Relaxed structures: LuMo6S8

Biaxial strain was applied to LuMo6S8 in the (0001) plane. Positive strain is tensile. Indices refer to the conventional cell of the ordered crystal (R-3). The atoms and the rest of the lattice relaxed, so that the only stress is the imposed one.

LuMo6S8 (R-3), unstable to distortion according to a learned potential, relaxed in LDA (VASP):
{"group": "R-3", "cell": {"a": 8.889, "c": 11.134}, "sites": [["Lu", "3a", 0, 0, 0], ["Mo", "18f", 0.0203, 0.8395, 0.3998], ["S", "6c", 0, 0, 0.2355], ["S", "18f", 0.0076, 0.3842, 0.7509]]}

LuMo6S8 (R-3), -1.2% biaxial strain in the (0001) plane, relaxed in LDA (VASP):
{"group": "R-3", "cell": {"a": 8.783, "c": 11.222}, "sites": [["Lu", "3a", 0, 0, 0], ["Mo", "18f", 0.0202, 0.8379, 0.4001], ["S", "6c", 0, 0, 0.2368], ["S", "18f", 0.0107, 0.3843, 0.7523]]}

LuMo6S8 (R-3), +1.2% biaxial strain in the (0001) plane, relaxed in LDA (VASP):
{"group": "R-3", "cell": {"a": 8.996, "c": 11.054}, "sites": [["Lu", "3a", 0, 0, 0], ["Mo", "18f", 0.0203, 0.8409, 0.3996], ["S", "6c", 0, 0, 0.2345], ["S", "18f", 0.0044, 0.384, 0.7494]]}

LuMo6S8 (R-3), +2.4% biaxial strain in the (0001) plane, relaxed in LDA (VASP):
{"group": "R-3", "cell": {"a": 9.103, "c": 10.983}, "sites": [["Lu", "3a", 0, 0, 0], ["Mo", "18f", 0.0203, 0.1779, 0.3994], ["S", "6c", 0, 0, 0.2336], ["S", "18f", 0.0011, 0.6178, 0.7479]]}

LuMo6S8 (R-3), +2.4% biaxial strain in the (0001) plane, other dimensions held, relaxed in LDA (VASP):
{"group": "R-3", "cell": {"a": 9.103, "c": 11.134}, "sites": [["Lu", "3a", 0, 0, 0], ["Mo", "18f", 0.02, 0.1778, 0.4003], ["S", "6c", 0, 0, 0.2353], ["S", "18f", 0.001, 0.6182, 0.7484]]}
